Crystal record: Ni4SiGe3 (Cm)

Ni4SiGe3 was derived from Co4SiGe3 (Cm; itself made from CoGe by substitution) by replacing Co by Ni.

The geometry is from PBEsol (420 eV cutoff) under symmetry constraints. Values from the machine-learned potential MACE-MPA-0 and r2SCAN+rVV10 follow a separate relaxation.

Computing times, on virtual CPUs of a shared Intel Xeon (Granite Rapids) server
Method | k-points | One run
PBEsol | 10×10×7 | 3.5 min on 2 CPUs
r2SCAN+rVV10 | 10×10×7 | 3.5 min on 2 CPUs
MACE-MPA-0 | n/a | under 1 s on 1 CPU
One run is the wall time to compute the 8-atom cell from scratch, at fixed geometry with those k-points, plus any analysis of its bands, orbitals and charges, which differs between methods.

The density of states is a broadened average over interpolated bands, and can be 20% or more from the value at the Fermi level itself. The properties listed below are for a state with no moment on Ni.

The crystal is monoclinic, Cm (No. 8), with a = 11.560 Å, b = 3.717 Å, c = 4.872 Å, β = 101.0°. Its sites are Si 2a (0.4291, 0, 0.709); Ni 2a (0.9991, 0, 0.996), 2a (0.9977, 0, 0.503), 2a (0.7998, 0, 0.671), 2a (0.2056, 0, 0.333); Ge 2a (0.8147, 0, 0.175), 2a (0.1860, 0, 0.825), 2a (0.5679, 0, 0.288).

At 0 K, MACE-MPA-0 finds no imaginary vibration in a supercell of 64 atoms.

Formation energy (eV/atom): PBEsol gives −0.386, MACE-MPA-0 gives −0.313, r2SCAN+rVV10 gives −0.291
Volume per atom (Å³): PBEsol gives 12.84, MACE-MPA-0 gives 13.30, r2SCAN+rVV10 gives 12.83
Bulk modulus (GPa): MACE-MPA-0 gives 136
Density of states at E_F (states/eV per atom): PBEsol gives 0.36, r2SCAN+rVV10 gives 0.34

It has no band gap in PBEsol, and the states at the Fermi level are mainly Ni d and Ge p.